Relaxed structures: MoNiP

Films of MoNiP were cut with (001), (010) or (110) faces. Each has the bulk's composition, and bare surfaces. Indices refer to the conventional cell of the ordered crystal (Pnma). The in-plane lattice was held at the bulk's, and all atoms relaxed.

The (001) surface of MoNiP (Pnma), 10.4 Å film, relaxed in r2SCAN:
18
Lattice="5.7552 0 0 0 3.6272 0 0 0 22.3375" pbc="T T F"
P 4.443 0.907 6.738
Mo 2.761 2.72 6.72
Ni 0.805 0.907 7.282
Ni 4.956 2.72 8.13
P 1.343 2.72 8.545
Mo 3.131 0.907 8.829
Mo 0.127 0.907 9.95
P 4.279 2.72 10.371
Ni 2.084 2.72 10.67
Ni 3.671 0.907 11.667
P 1.476 0.907 11.967
Mo 5.628 2.72 12.388
Mo 2.624 2.72 13.509
P 4.413 0.907 13.792
Ni 0.799 0.907 14.207
Ni 4.95 2.72 15.055
Mo 2.994 0.907 15.617
P 1.312 2.72 15.599

The (001) surface of MoNiP (Pnma), 10.4 Å film, relaxed in PBEsol:
18
Lattice="5.7286 0 0 0 3.6224 0 0 0 22.3375" pbc="T T F"
Mo 2.742 2.717 6.738
P 4.406 0.906 6.767
Ni 0.799 0.906 7.298
Ni 4.924 2.717 8.148
P 1.335 2.717 8.562
Mo 3.106 0.906 8.861
Mo 0.132 0.906 9.954
P 4.255 2.717 10.365
Ni 2.063 2.717 10.682
Ni 3.665 0.906 11.656
P 1.473 0.906 11.972
Mo 5.597 2.717 12.383
Mo 2.623 2.717 13.476
P 4.393 0.906 13.775
Ni 0.805 0.906 14.19
Ni 4.93 2.717 15.039
Mo 2.986 0.906 15.6
P 1.323 2.717 15.57

The (010) surface of MoNiP (Pnma), 10.9 Å film, relaxed in r2SCAN:
36
Lattice="6.9807 0 0 0 5.7552 0 0 0 22.0558" pbc="T T F"
P 4.178 1.354 6.413
P 6.293 4.231 6.413
Ni 6.395 2.041 6.539
Ni 4.076 4.919 6.539
Mo 2.196 2.671 6.864
Mo 1.295 5.549 6.864
Mo 5.747 0.109 8.295
P 0.686 1.528 8.312
Mo 4.725 2.986 8.295
P 2.804 4.406 8.312
Ni 3.217 0.805 8.399
Ni 0.274 3.682 8.399
Mo 2.266 2.717 9.984
Mo 1.224 5.595 9.984
P 4.382 1.38 10.181
Ni 6.495 2.034 10.191
P 6.089 4.257 10.181
Ni 3.976 4.911 10.191
Ni 3.005 0.844 11.865
P 0.892 1.498 11.875
Ni 0.485 3.721 11.865
P 2.599 4.376 11.875
Mo 5.757 0.16 12.072
Mo 4.714 3.038 12.072
P 4.176 1.35 13.744
Ni 6.707 2.073 13.657
P 6.295 4.227 13.744
Ni 3.764 4.951 13.657
Mo 2.256 2.769 13.761
Mo 1.234 5.646 13.761
Mo 5.686 0.206 15.192
Mo 4.785 3.084 15.192
Ni 2.904 0.837 15.517
Ni 0.586 3.714 15.517
P 0.688 1.524 15.643
P 2.802 4.402 15.643

The (010) surface of MoNiP (Pnma), 10.9 Å film, relaxed in PBEsol:
36
Lattice="6.9385 0 0 0 5.7286 0 0 0 22.0558" pbc="T T F"
P 4.162 1.347 6.426
P 6.245 4.212 6.426
Ni 6.369 2.022 6.543
Ni 4.039 4.886 6.543
Mo 2.185 2.669 6.867
Mo 1.284 5.533 6.867
Mo 5.705 0.113 8.3
P 0.689 1.526 8.321
Mo 4.703 2.977 8.3
P 2.78 4.39 8.321
Ni 3.188 0.811 8.402
Ni 0.281 3.676 8.402
Mo 2.253 2.707 9.995
Mo 1.216 5.571 9.995
P 4.357 1.371 10.18
Ni 6.46 2.019 10.19
P 6.05 4.235 10.18
Ni 3.947 4.883 10.19
Ni 2.991 0.846 11.866
P 0.888 1.493 11.876
Ni 0.478 3.71 11.866
P 2.581 4.357 11.876
Mo 5.722 0.158 12.061
Mo 4.685 3.022 12.061
P 4.158 1.338 13.735
Ni 6.657 2.053 13.653
P 6.249 4.203 13.735
Ni 3.75 4.917 13.653
Mo 2.235 2.751 13.756
Mo 1.234 5.616 13.756
Mo 5.654 0.196 15.188
Mo 4.754 3.06 15.188
Ni 2.9 0.842 15.513
Ni 0.569 3.706 15.513
P 0.693 1.517 15.63
P 2.776 4.381 15.63

The (110) surface of MoNiP (Pnma), 9.2 Å film, relaxed in r2SCAN:
36
Lattice="6.8028 0 0 0 6.9807 0 0 0 22.018" pbc="T T F"
Ni 0.109 2.967 6.985
Mo 0.58 5.727 6.979
P 3.001 6.031 7.064
P 6.221 0.867 7.162
Ni 2.317 3.855 7.52
Mo 1.716 1.152 8.015
Mo 4.845 4.8 8.173
Ni 4.286 0.508 8.268
P 3.702 2.652 8.612
P 0.403 4.227 8.728
Ni 6.523 6.686 9.141
Mo 5.968 2.307 9.417
Mo 2.27 5.796 9.479
Ni 1.79 3.039 9.982
P 4.669 6.163 10.187
P 1.163 0.904 10.339
Ni 4.1 3.94 10.547
Mo 3.542 1.206 10.904
Mo 6.663 4.696 11.114
Ni 6.105 0.449 11.471
P 2.239 4.394 11.679
P 5.536 2.672 11.831
Ni 1.613 6.53 12.036
Mo 1.132 2.305 12.539
Mo 4.237 5.798 12.601
Ni 3.682 3.196 12.877
P 2.999 0.736 13.29
P 6.503 6.142 13.406
Ni 5.919 3.999 13.75
Mo 5.36 1.309 13.845
Mo 1.686 4.643 14.003
Ni 1.085 0.364 14.498
P 3.984 4.357 14.856
Mo 2.822 2.236 15.039
P 0.401 2.541 14.954
Ni 3.293 6.458 15.033

The (110) surface of MoNiP (Pnma), 9.2 Å film, relaxed in PBEsol:
36
Lattice="6.7778 0 0 0 6.9385 0 0 0 22.018" pbc="T T F"
Ni 0.075 2.968 6.993
Mo 0.573 5.692 6.978
P 2.975 6.014 7.082
P 6.182 0.861 7.176
Ni 2.298 3.829 7.508
Mo 1.694 1.167 8.021
Mo 4.82 4.765 8.169
Ni 4.258 0.497 8.297
P 3.679 2.635 8.618
P 0.395 4.212 8.737
Ni 6.5 6.631 9.143
Mo 5.946 2.285 9.419
Mo 2.264 5.749 9.482
Ni 1.777 3.023 9.987
P 4.649 6.113 10.19
P 1.157 0.895 10.335
Ni 4.09 3.912 10.548
Mo 3.528 1.198 10.896
Mo 6.639 4.667 11.122
Ni 6.078 0.443 11.47
P 2.233 4.364 11.683
P 5.518 2.644 11.828
Ni 1.613 6.492 12.031
Mo 1.126 2.279 12.536
Mo 4.222 5.755 12.599
Ni 3.667 3.161 12.875
P 2.995 0.743 13.281
P 6.488 6.105 13.4
Ni 5.909 3.967 13.721
Mo 5.348 1.296 13.849
Mo 1.696 4.636 13.998
Ni 1.091 0.36 14.51
P 3.985 4.33 14.842
P 0.415 2.545 14.936
Mo 2.816 2.223 15.04
Ni 3.315 6.437 15.025
